Crystal record: BaSrPb2O6 (Pmma)

This crystal was modelled from BaPbO3 (C2/m) by replacing 50% of the Ba by Sr in an ordered pattern, then rearranging the Sr and Ba atoms into a pattern of space group Pmma.

VASP relaxed the cell in r2SCAN, with PBE PAW potentials (O, Sr_sv, Ba_sv_GW, Pb_d), a 520 eV cutoff, Gaussian smearing of 0.02 eV. That geometry also served for the hybrid HSE06@PBE (GPAW).

Computing times, on virtual CPUs of a shared Intel Xeon server
Method | k-points | One run
r2SCAN (VASP) | 3×3×3 | not given
r2SCAN (GPAW) | 3×3×3 | 30 min on 8 CPUs
mBJ (VASP) | 3×3×3 | not given
HSE06@PBE (GPAW) | 2×2×1 | 1.7 min on 6 CPUs
One run is the wall time to compute the 20-atom cell from scratch, at fixed geometry with those k-points, plus any analysis of its bands, orbitals and charges, which differs between methods.

A machine-learned potential finds that this structure, once disturbed, distorts and gains at least 9 meV per atom. Spin-orbit coupling is left out of the properties listed below, though the crystal holds Pb.

The crystal is orthorhombic (Pmma). Its primitive cell in fractional coordinates:
a, b, c = 5.997, 6.069, 8.461 Å; α, β, γ = 90°, 90°, 90°
O 0.75 0.8322 0
O 0.25 0.3507 0.5
O 0.75 0.6797 0.5
O 0.25 0.1612 0
O 0.0054 0.0009 0.2996
O 0.4946 0.511 0.7996
O 0.0054 0.0009 0.7004
O 0.4946 0.511 0.2004
O 0.4946 0.0009 0.2996
O 0.0054 0.511 0.7996
O 0.0054 0.511 0.2004
O 0.4946 0.0009 0.7004
Sr 0.25 0.7702 0.5
Sr 0.25 0.7417 0
Ba 0.75 0.2635 0
Ba 0.75 0.2484 0.5
Pb 0.25 0.256 0.25
Pb 0.75 0.756 0.75
Pb 0.75 0.756 0.25
Pb 0.25 0.256 0.75

Method | Band gap (eV) | Formation energy (eV/atom) | Volume per atom (Å³) | Harmonic-mean electron mass (m_e)
r2SCAN | 0.48 | −1.944 | 15.40 | 0.450
HSE06@PBE | 0.80 | n/a | n/a | n/a

In r2SCAN the gap is direct in this ordered cell; the valence edge is mainly O p; the conduction edge is mainly O p and Pb s.

At 0 K, the machine-learned potential MACE-MPA-0 finds it unstable, with imaginary vibration at the zone centre (down to 77i cm⁻¹). In r2SCAN another ordering, of space group Imm2, lies 3 meV/atom lower.